Relaxed structures: BaCaF2

A uniaxial stress strained BaCaF2 along [11-20]. Positive strain is tensile. Indices refer to the conventional cell of the ordered crystal (R-3m). The atoms and the rest of the lattice relaxed, so that the only stress is the imposed one.

BaCaF2 (R-3m), relaxed in LDA (VASP):
{"group": "R-3m", "cell": {"a": 4.278, "c": 18.434}, "sites": [["Ba", "3a", 0, 0, 0], ["Ca", "3b", 0, 0, 0.5], ["F", "6c", 0, 0, 0.3812]]}

BaCaF2 (R-3m), relaxed in CAM-B3LYP (VASP):
{"group": "R-3m", "cell": {"a": 4.372, "c": 19.156}, "sites": [["Ba", "3a", 0, 0, 0], ["Ca", "3b", 0, 0, 0.5], ["F", "6c", 0, 0, 0.3814]]}

BaCaF2 (R-3m), relaxed in HSE06 (VASP):
{"group": "R-3m", "cell": {"a": 4.394, "c": 19.095}, "sites": [["Ba", "3a", 0, 0, 0], ["Ca", "3b", 0, 0, 0.5], ["F", "6c", 0, 0, 0.3812]]}

BaCaF2 (R-3m), -0.8% uniaxial strain along [11-20], relaxed in r2SCAN (our DFT code):
{"group": "C2/m", "cell": {"a": 7.633, "b": 4.357, "c": 6.817, "beta": 112.18}, "sites": [["Ba", "2a", 0, 0, 0], ["Ca", "2d", 0, 0.5, 0.5], ["F", "4i", 0.1192, 0.5, 0.8561]]}

BaCaF2 (R-3m), -0.8% uniaxial strain along [11-20], relaxed in PBEsol (our DFT code):
{"group": "C2/m", "cell": {"a": 7.547, "b": 4.308, "c": 6.765, "beta": 112.09}, "sites": [["Ba", "2a", 0, 0, 0], ["Ca", "2d", 0, 0.5, 0.5], ["F", "4i", 0.119, 0.5, 0.8556]]}

BaCaF2 (R-3m), -0.8% uniaxial strain along [11-20], relaxed in CAM-B3LYP (VASP):
{"group": "C2/m", "cell": {"a": 7.596, "b": 4.337, "c": 6.89, "beta": 111.81}, "sites": [["Ba", "2a", 0, 0, 0], ["Ca", "2d", 0, 0.5, 0.5], ["F", "4i", 0.1189, 0.5, 0.8555]]}

BaCaF2 (R-3m), -0.8% uniaxial strain along [11-20], relaxed in HSE06 (VASP):
{"group": "C2/m", "cell": {"a": 7.632, "b": 4.358, "c": 6.873, "beta": 111.97}, "sites": [["Ba", "2a", 0, 0, 0], ["Ca", "2d", 0, 0.5, 0.5], ["F", "4i", 0.119, 0.5, 0.856]]}

BaCaF2 (R-3m), +0.8% uniaxial strain along [11-20], relaxed in r2SCAN (our DFT code):
{"group": "C2/m", "cell": {"a": 7.582, "b": 4.428, "c": 6.769, "beta": 111.66}, "sites": [["Ba", "2a", 0, 0, 0], ["Ca", "2d", 0, 0.5, 0.5], ["F", "4i", 0.1186, 0.5, 0.8571]]}

BaCaF2 (R-3m), +0.8% uniaxial strain along [11-20], relaxed in PBEsol (our DFT code):
{"group": "C2/m", "cell": {"a": 7.496, "b": 4.377, "c": 6.718, "beta": 111.59}, "sites": [["Ba", "2a", 0, 0, 0], ["Ca", "2d", 0, 0.5, 0.5], ["F", "4i", 0.1184, 0.5, 0.8566]]}

BaCaF2 (R-3m), +0.8% uniaxial strain along [11-20], relaxed in CAM-B3LYP (VASP):
{"group": "C2/m", "cell": {"a": 7.55, "b": 4.407, "c": 6.844, "beta": 111.35}, "sites": [["Ba", "2a", 0, 0, 0], ["Ca", "2d", 0, 0.5, 0.5], ["F", "4i", 0.1183, 0.5, 0.8563]]}

BaCaF2 (R-3m), +0.8% uniaxial strain along [11-20], relaxed in HSE06 (VASP):
{"group": "C2/m", "cell": {"a": 7.586, "b": 4.428, "c": 6.827, "beta": 111.5}, "sites": [["Ba", "2a", 0, 0, 0], ["Ca", "2d", 0, 0.5, 0.5], ["F", "4i", 0.1186, 0.5, 0.8568]]}

BaCaF2 (R-3m), +1.6% uniaxial strain along [11-20], relaxed in r2SCAN (our DFT code):
{"group": "C2/m", "cell": {"a": 7.557, "b": 4.463, "c": 6.745, "beta": 111.4}, "sites": [["Ba", "2a", 0, 0, 0], ["Ca", "2d", 0, 0.5, 0.5], ["F", "4i", 0.1183, 0.5, 0.8574]]}

BaCaF2 (R-3m), +1.6% uniaxial strain along [11-20], relaxed in PBEsol (our DFT code):
{"group": "C2/m", "cell": {"a": 7.471, "b": 4.412, "c": 6.694, "beta": 111.32}, "sites": [["Ba", "2a", 0, 0, 0], ["Ca", "2d", 0, 0.5, 0.5], ["F", "4i", 0.1182, 0.5, 0.857]]}

BaCaF2 (R-3m), +1.6% uniaxial strain along [11-20], relaxed in LDA (VASP):
{"group": "C2/m", "cell": {"a": 7.356, "b": 4.345, "c": 6.573, "beta": 111.31}, "sites": [["Ba", "2a", 0, 0, 0], ["Ca", "2d", 0, 0.5, 0.5], ["F", "4i", 0.1181, 0.5, 0.8575]]}

BaCaF2 (R-3m), +1.6% uniaxial strain along [11-20], relaxed in CAM-B3LYP (VASP):
{"group": "C2/m", "cell": {"a": 7.525, "b": 4.442, "c": 6.82, "beta": 111.1}, "sites": [["Ba", "2a", 0, 0, 0], ["Ca", "2d", 0, 0.5, 0.5], ["F", "4i", 0.1181, 0.5, 0.8567]]}

BaCaF2 (R-3m), +1.6% uniaxial strain along [11-20], relaxed in HSE06 (VASP):
{"group": "C2/m", "cell": {"a": 7.561, "b": 4.463, "c": 6.804, "beta": 111.24}, "sites": [["Ba", "2a", 0, 0, 0], ["Ca", "2d", 0, 0.5, 0.5], ["F", "4i", 0.1184, 0.5, 0.8571]]}

BaCaF2 (R-3m), +1.6% uniaxial strain along [11-20], other dimensions held, relaxed in r2SCAN (our DFT code):
{"group": "C2/m", "cell": {"a": 7.608, "b": 4.463, "c": 6.792, "beta": 111.92}, "sites": [["Ba", "2a", 0, 0, 0], ["Ca", "2d", 0, 0.5, 0.5], ["F", "4i", 0.1182, 0.5, 0.8571]]}

BaCaF2 (R-3m), +1.6% uniaxial strain along [11-20], other dimensions held, relaxed in PBEsol (our DFT code):
{"group": "C2/m", "cell": {"a": 7.521, "b": 4.412, "c": 6.741, "beta": 111.83}, "sites": [["Ba", "2a", 0, 0, 0], ["Ca", "2d", 0, 0.5, 0.5], ["F", "4i", 0.118, 0.5, 0.8566]]}

BaCaF2 (R-3m), +1.6% uniaxial strain along [11-20], other dimensions held, relaxed in CAM-B3LYP (VASP):
{"group": "C2/m", "cell": {"a": 7.572, "b": 4.442, "c": 6.865, "beta": 111.57}, "sites": [["Ba", "2a", 0, 0, 0], ["Ca", "2d", 0, 0.5, 0.5], ["F", "4i", 0.118, 0.5, 0.8564]]}

BaCaF2 (R-3m), +1.6% uniaxial strain along [11-20], other dimensions held, relaxed in HSE06 (VASP):
{"group": "C2/m", "cell": {"a": 7.609, "b": 4.463, "c": 6.849, "beta": 111.74}, "sites": [["Ba", "2a", 0, 0, 0], ["Ca", "2d", 0, 0.5, 0.5], ["F", "4i", 0.1183, 0.5, 0.8568]]}
